Relaxed structures: Cd2STe

In Cd2STe, a fraction x of the S atoms was replaced by Se. Every composition used one cell of 12 atoms with 3 of these sites, and the atoms and the lattice relaxed.

Cd6SeS2Te3 (P31m), relaxed in PBEsol:
{"group": "P31m", "cell": {"a": 7.585, "c": 7.18}, "sites": [["Cd", "1a", 0, 0, 0.9858], ["Cd", "2b", "1/3", "2/3", 0.9706], ["Cd", "3c", 0, 0.6563, 0.5211], ["S", "2b", "1/3", "2/3", 0.6198], ["Se", "1a", 0, 0, 0.6198], ["Te", "3c", 0, 0.663, 0.1295]]}
